Relaxed structures: InGaSSe

In a sheet of InGaSSe, one S atom in 9 was replaced by As or Br. All runs used one cell of 36 atoms, in which the atoms and the in-plane lattice relaxed.

As substituting for S in a sheet of InGaSSe, 1 in 9, spin-polarized, relaxed in PBEsol (GPAW):
36
Lattice="11.4061 0 0 -5.7031 9.878 0 0 0 18.0272" pbc="T T F"
As 0 2.195 6.472
S 3.852 2.195 6.517
S 7.554 2.195 6.517
S -1.926 5.531 6.517
S 1.926 5.531 6.517
S 5.703 5.488 6.538
S -3.777 8.737 6.517
S 3.777 8.737 6.517
S 0 8.78 6.528
Ga 1.953 3.323 7.447
Ga 9.453 3.323 7.447
Ga 5.703 9.818 7.447
Ga 3.803 -0.001 7.525
Ga 7.603 -0.001 7.525
Ga 5.703 3.297 7.545
Ga 0 6.587 7.525
Ga 3.806 6.583 7.545
Ga 7.6 6.583 7.545
In 3.8 0.001 10.128
In 7.606 0.001 10.128
In 1.954 3.323 10.077
In 5.703 3.303 10.145
In 9.452 3.323 10.077
In 0 6.583 10.128
In 3.811 6.58 10.145
In 7.595 6.58 10.145
In 5.703 9.817 10.077
Se 0 2.195 11.351
Se 3.798 2.193 11.518
Se 7.608 2.193 11.518
Se -1.897 5.486 11.518
Se 1.897 5.486 11.518
Se 5.703 5.488 11.549
Se -3.802 8.785 11.518
Se 0 8.78 11.511
Se 3.802 8.785 11.518

Br substituting for S in a sheet of InGaSSe, 1 in 9, spin-polarized, relaxed in PBEsol (GPAW):
36
Lattice="11.465 0 0 -5.7325 9.929 0 0 0 18.0272" pbc="T T F"
S 3.858 2.213 6.481
S 7.607 2.213 6.481
S -1.935 5.545 6.481
S 1.935 5.545 6.481
S 5.732 5.516 6.517
S -3.809 8.791 6.481
S 0 8.826 6.518
S 3.809 8.791 6.481
Br 0 2.206 6.554
Ga 3.822 0 7.492
Ga 7.643 0 7.492
Ga 5.732 3.318 7.501
Ga 0 6.62 7.492
Ga 3.829 6.615 7.501
Ga 7.636 6.615 7.501
Ga 2.162 3.454 7.566
Ga 9.303 3.454 7.566
Ga 5.732 9.639 7.566
In 3.811 0.006 10.101
In 7.654 0.006 10.101
In 5.732 3.313 10.114
In 0 6.607 10.101
In 3.824 6.618 10.114
In 7.641 6.618 10.114
In 1.96 3.338 10.158
In 9.505 3.338 10.158
In 5.732 9.872 10.158
Se 0 2.206 11.42
Se 3.842 2.192 11.518
Se 7.623 2.192 11.518
Se -1.908 5.541 11.518
Se 1.908 5.541 11.518
Se 5.732 5.516 11.499
Se -3.799 8.816 11.518
Se 0 8.826 11.458
Se 3.799 8.816 11.518
